Relaxed structures: CuInGa4O8

One point defect at a time was put into CuInGa4O8: O vacancy (next to 1 Cu and 3 Ga); O vacancy (next to 3 Ga and 1 In); Ga vacancy. The perfect cell has 28 atoms. Its lattice was held, and the atoms relaxed.

CuInGa4O8 (F-43m), spin-polarized, relaxed in PBEsol:
{"group": "F-43m", "cell": {"a": 8.479}, "sites": [["Cu", "4d", 0.25, 0.25, 0.75], ["Ga", "16e", 0.1218, 0.1218, 0.1218], ["In", "4b", 0, 0, 0.5], ["O", "16e", 0.112, 0.112, 0.888], ["O", "16e", 0.1406, 0.1406, 0.3594]]}

A neutral O vacancy (next to 1 Cu and 3 Ga) in CuInGa4O8 (F-43m), 28-atom cell, spin-polarized, relaxed in r2SCAN:
27
Lattice="4.2354 -4.2354 0 4.2354 4.2354 0 0 0 8.4708" pbc="T T T"
Ga 3.197 -3.197 1.006
O 5.174 -3.233 0.989
O 7.469 -0.938 0.989
Ga 0.999 -0.999 1.062
O 3.025 -1.182 1.154
O 5.418 1.21 1.154
Cu 5.886 -1.651 2.522
O 3.053 -3.053 3.023
O 1.208 -1.208 3.043
Ga 3.241 -1.043 3.151
Ga 5.278 0.995 3.151
O 3.31 0.926 3.277
In 0.008 -0.008 4.223
O 3.368 -0.997 5.121
O 5.232 0.867 5.121
Ga 5.345 -1.11 5.157
Ga 3.254 0.981 5.26
O 1.239 1.123 5.433
O 3.113 2.996 5.433
Cu 2.111 -2.111 6.308
O 5.449 -1.214 7.238
O 3.075 1.161 7.277
O 3.307 -3.307 7.515
Ga 1.051 1.028 7.461
Ga 3.207 3.184 7.461
O 0.945 -0.945 7.563
In 4.269 -0.034 8.45

A neutral O vacancy (next to 1 Cu and 3 Ga) in CuInGa4O8 (F-43m), 28-atom cell, spin-polarized, relaxed in PBEsol:
27
Lattice="4.2394 -4.2394 0 4.2394 4.2394 0 0 0 8.4787" pbc="T T T"
Ga 3.199 -3.199 1.006
O 5.18 -3.228 0.998
O 7.467 -0.941 0.998
Ga 0.998 -0.998 1.063
O 3.027 -1.182 1.155
O 5.421 1.213 1.155
Cu 5.894 -1.655 2.503
O 3.056 -3.056 3.029
O 1.212 -1.212 3.046
Ga 3.246 -1.044 3.156
Ga 5.283 0.993 3.156
O 3.309 0.931 3.28
In 0.01 -0.01 4.224
O 3.363 -1.004 5.138
O 5.244 0.876 5.138
Ga 5.35 -1.111 5.164
Ga 3.257 0.982 5.266
O 1.239 1.125 5.437
O 3.115 3 5.437
Cu 2.116 -2.116 6.305
O 5.455 -1.215 7.242
O 3.078 1.161 7.286
O 3.303 -3.303 7.514
Ga 1.052 1.028 7.468
Ga 3.211 3.187 7.468
O 0.953 -0.953 7.562
In 4.276 -0.037 8.459

A neutral O vacancy (next to 3 Ga and 1 In) in CuInGa4O8 (F-43m), 28-atom cell, spin-polarized, relaxed in r2SCAN:
27
Lattice="4.2354 -4.2354 0 4.2354 4.2354 0 0 0 8.4708" pbc="T T T"
O 0.908 0.908 0.94
O 3.243 3.243 0.917
Ga 7.401 0.979 1.074
Ga 5.214 3.166 1.074
O 3.017 -1.218 1.178
O 5.388 1.152 1.159
Cu 2.051 2.051 2.158
O 7.295 1.169 3.054
O 5.404 3.059 3.054
Ga 3.189 -1.047 3.186
Ga 5.3 1.065 3.187
O 5.175 -0.921 3.281
O 3.315 0.939 3.281
In 0.275 0.275 4.461
O 3.338 -0.898 5.165
Ga 5.323 -0.929 5.222
O 5.229 0.993 5.185
Ga 3.307 1.088 5.222
O 3.017 3.017 5.386
Cu 2.223 -2.013 6.386
O 5.378 -1.266 7.21
O 2.97 1.142 7.21
Ga 3.171 3.171 7.419
O 7.49 0.903 7.536
Ga 0.985 0.985 7.488
O 5.138 3.255 7.536
In 4.187 -0.049 8.43

A neutral O vacancy (next to 3 Ga and 1 In) in CuInGa4O8 (F-43m), 28-atom cell, spin-polarized, relaxed in PBEsol:
27
Lattice="4.2394 -4.2394 0 4.2394 4.2394 0 0 0 8.4787" pbc="T T T"
O 3.239 3.239 0.923
O 0.917 0.917 0.951
Ga 7.407 0.98 1.075
Ga 5.219 3.168 1.075
O 3.018 -1.221 1.179
O 5.39 1.151 1.159
Cu 2.054 2.054 2.159
O 7.302 1.168 3.059
O 5.407 3.062 3.059
Ga 3.188 -1.051 3.191
Ga 5.304 1.065 3.19
O 5.184 -0.933 3.278
O 3.307 0.945 3.278
In 0.281 0.281 4.468
O 3.334 -0.906 5.178
Ga 5.329 -0.93 5.228
O 5.239 0.999 5.195
Ga 3.309 1.089 5.228
O 3.024 3.024 5.391
Cu 2.219 -2.02 6.386
O 5.385 -1.267 7.216
O 2.973 1.145 7.216
Ga 3.177 3.177 7.422
O 7.496 0.915 7.535
Ga 0.989 0.989 7.501
O 5.154 3.256 7.535
In 4.187 -0.052 8.437

A neutral Ga vacancy in CuInGa4O8 (F-43m), 28-atom cell, spin-polarized, relaxed in r2SCAN:
27
Lattice="4.2354 -4.2354 0 4.2354 4.2354 0 0 0 8.4708" pbc="T T T"
In 4.259 -0.023 0.024
O 0.956 0.933 1.005
O 3.302 3.279 1.005
Ga 3.197 -3.197 1.05
Ga 1.05 -1.05 1.053
O 3.028 -1.207 1.175
O 5.443 1.207 1.175
Cu 6.333 -2.097 2.178
O 1.193 -1.193 3.014
O 5.133 -0.897 2.966
O 3.071 -3.071 3.059
Ga 3.223 -1.063 3.214
O 3.277 0.959 3.222
Ga 5.298 1.013 3.214
In 0.03 -0.03 4.281
O 3.089 -0.942 5.14
O 5.177 1.146 5.14
Ga 3.158 1.078 5.288
O 1.236 1.045 5.478
O 3.19 3 5.478
Cu 2.068 -2.068 6.267
O 3.082 1.153 7.319
Ga 5.272 -3.136 7.364
Ga 7.371 -1.037 7.364
O 3.256 -3.256 7.531
O 5.495 -1.26 7.534
O 0.96 -0.96 7.552

A neutral Ga vacancy in CuInGa4O8 (F-43m), 28-atom cell, spin-polarized, relaxed in PBEsol:
27
Lattice="4.2394 -4.2394 0 4.2394 4.2394 0 0 0 8.4787" pbc="T T T"
In 4.267 -0.027 0.022
Ga 1.048 -1.048 1.049
O 0.954 0.942 0.999
O 3.298 3.286 0.999
Ga 3.199 -3.199 1.055
O 3.035 -1.207 1.183
O 5.446 1.204 1.183
Cu 6.343 -2.104 2.148
O 1.198 -1.198 3.012
O 5.149 -0.91 2.983
O 3.083 -3.083 3.071
Ga 3.23 -1.076 3.229
O 3.268 0.971 3.22
Ga 5.315 1.01 3.229
In 0.046 -0.046 4.296
O 3.075 -0.929 5.143
O 5.168 1.164 5.143
Ga 3.161 1.078 5.295
O 1.229 1.072 5.479
O 3.167 3.01 5.479
Cu 2.105 -2.105 6.286
O 3.086 1.154 7.328
Ga 5.28 -3.146 7.374
Ga 7.385 -1.04 7.374
O 3.244 -3.244 7.523
O 5.499 -1.26 7.53
O 0.955 -0.955 7.561
